Crystal record: In4N2PBi (P3m1)

In4N2PBi was modelled from Ga4N2PAs (P3m1; itself made from GaAs by substitution) by replacing Ga by In, then replacing As by Bi.

r2SCAN: meta-GGA DFT (our DFT code), gave the structure
HSE06: hybrid DFT (our DFT code), relaxed for itself
PBEsol: plane-wave DFT (our DFT code), relaxed for itself
PET-OMat-S: machine-learned potential, relaxed for itself

Computing times, on virtual CPUs of a shared AMD EPYC server
Method | k-points | One run
r2SCAN (our DFT code) | 11×11×3 | 66 s on 1 CPU
PBEsol (our DFT code) | 11×11×3 | 53 s on 1 CPU
MS1 (VASP) | 11×11×3 | not given
SCAN (VASP) | 11×11×3 | not given
HSE06 (our DFT code) | 10×10×3 | 66 s on 8 CPUs
PET-OMat-S | n/a | under 1 s on 1 CPU
One run is the wall time to compute the 8-atom cell from scratch, at fixed geometry with those k-points, plus any analysis of its bands, orbitals and charges, which differs between methods.

The cell's proportions changed by 34% as it relaxed. A machine-learned potential finds that this structure, once disturbed, distorts and gains at least 36 meV per atom. The formation energy's elemental references include orthorhombic P. HSE06 tends to make a metal's bands too wide and its moments too large, so a GGA is often nearer to measurement. The density of states is a broadened average over interpolated bands, and can be 20% or more from the value at the Fermi level itself.

The crystal is trigonal (P3m1). Its primitive cell in extended XYZ format, in Å:
8
Lattice="3.5829 0 0 -1.7914 3.1029 0 0 0 16.356" pbc="T T T"
N 1.791 1.034 2.115
N 0 0 15.615
P 1.791 1.034 12.105
In 1.791 1.034 9.319
In 0 0 2.874
In 1.791 1.034 16.333
In 0 0 13.475
Bi 0 0 5.821

At 0 K, r2SCAN finds no imaginary vibration at the zone centre, though PBEsol finds it unstable against strain. In r2SCAN it is unstable against its elements.

Formation energy (eV/atom): r2SCAN gives 0.078, HSE06 gives 0.178, PBEsol gives 0.144, PET-OMat-S gives 0.137
Volume per atom (Å³): r2SCAN gives 22.73, HSE06 gives 22.21, PBEsol gives 21.80, PET-OMat-S gives 22.94
Density of states at E_F (states/eV per atom): r2SCAN gives 0.23, HSE06 gives 0.19, PBEsol gives 0.23
Highest phonon at Γ (cm⁻¹): r2SCAN gives 591, HSE06 gives 605, PBEsol gives 566, PET-OMat-S gives 537

It has no band gap in r2SCAN. It has none in HSE06 either.